Relaxed structures: Zn6SSe4Te

In Zn6SSe4Te, every Zn atom was replaced by Mg, Mn, Cd or Hg. Each began in the structure of Zn6SSe4Te, and the atoms and the lattice relaxed within its symmetry.

Mg6SSe4Te (P3m1), relaxed in PBEsol (VASP):
{"group": "P3m1", "cell": {"a": 4.217, "c": 20.736}, "sites": [["Mg", "1a", 0, 0, 0.0101], ["Mg", "1a", 0, 0, 0.4902], ["Mg", "1b", "1/3", "2/3", 0.175], ["Mg", "1b", "1/3", "2/3", 0.6547], ["Mg", "1c", "2/3", "1/3", 0.3256], ["Mg", "1c", "2/3", "1/3", 0.8456], ["S", "1b", "1/3", "2/3", 0.2929], ["Se", "1a", 0, 0, 0.1341], ["Se", "1a", 0, 0, 0.6142], ["Se", "1c", "2/3", "1/3", 0.4495], ["Se", "1c", "2/3", "1/3", 0.9696], ["Te", "1b", "1/3", "2/3", 0.7887]]}

Hg6SSe4Te (P3m1), relaxed in PBEsol (VASP):
{"group": "P3m1", "cell": {"a": 4.357, "c": 21.384}, "sites": [["Hg", "1a", 0, 0, 0.0082], ["Hg", "1a", 0, 0, 0.4917], ["Hg", "1b", "1/3", "2/3", 0.1737], ["Hg", "1b", "1/3", "2/3", 0.658], ["Hg", "1c", "2/3", "1/3", 0.326], ["Hg", "1c", "2/3", "1/3", 0.8437], ["S", "1b", "1/3", "2/3", 0.2932], ["Se", "1a", 0, 0, 0.1322], ["Se", "1a", 0, 0, 0.6164], ["Se", "1c", "2/3", "1/3", 0.451], ["Se", "1c", "2/3", "1/3", 0.9665], ["Te", "1b", "1/3", "2/3", 0.7895]]}

Mn6SSe4Te (P3m1), held on the lattice of Zn6SSe4Te, spin-polarized, relaxed in PBEsol (VASP):
{"group": "P3m1", "cell": {"a": 4.008, "c": 19.64}, "sites": [["Mn", "1a", 0, 0, 0.0115], ["Mn", "1a", 0, 0, 0.4884], ["Mn", "1b", "1/3", "2/3", 0.1772], ["Mn", "1b", "1/3", "2/3", 0.6538], ["Mn", "1c", "2/3", "1/3", 0.3211], ["Mn", "1c", "2/3", "1/3", 0.8477], ["S", "1b", "1/3", "2/3", 0.2954], ["Se", "1a", 0, 0, 0.136], ["Se", "1a", 0, 0, 0.6134], ["Se", "1c", "2/3", "1/3", 0.4478], ["Se", "1c", "2/3", "1/3", 0.9703], ["Te", "1b", "1/3", "2/3", 0.7875]]}
